Computed properties of WGeO4 (I41md)

WGeO4 was modelled from GeO2 (P42/mnm) by replacing 50% of the Ge by W in an ordered pattern.

The geometry is from PBEsol (VASP, 520 eV cutoff) under symmetry constraints. Values from the machine-learned potential PET-OMAD-S follow a separate relaxation.

Computing times, on virtual CPUs of a shared Intel Xeon server
Method | k-points | One run
PBEsol (VASP) | 8×8×8 | 4.4 min on 1 CPU
PET-OMAD-S | n/a | under 1 s on 1 CPU
One run is the wall time to compute the 12-atom cell from scratch, at fixed geometry with those k-points, plus any analysis of its bands, orbitals and charges, which differs between methods.

The density of states is a broadened average over interpolated bands, and can be 20% or more from the value at the Fermi level itself.

Property | PBEsol | PET-OMAD-S
Formation energy (eV/atom) | −1.770 | n/a
Volume per atom (Å³) | 10.79 | 10.71
Bulk modulus (GPa) | 100 | 135
Density of states within 0.4 eV of E_F (states/eV per atom) | 0.43 | n/a
Shear modulus (GPa) | 95 | 91
Debye temperature from elasticity (K) | 504 | 496

It has no band gap in PBEsol, and the states at the Fermi level are mainly W d.

At 0 K, PBEsol finds no imaginary vibration at the zone centre.

The crystal is tetragonal (I41md). Its primitive cell in extended XYZ format, in Å:
12
Lattice="4.5698 0 3.1004 0 4.5698 3.1004 0 -4.5698 3.1004" pbc="T T T"
O 3.162 -1.408 3.102
O 3.168 -1.401 6.2
O 3.686 0.884 7.751
O 3.693 0.877 4.653
O 1.408 -3.162 3.102
O 1.401 1.401 3.1
O 0.884 -0.884 4.65
O 0.877 -0.877 1.552
W 2.285 -2.285 4.624
W 0 0 3.074
Ge 2.285 2.285 4.674
Ge 0 0 0.023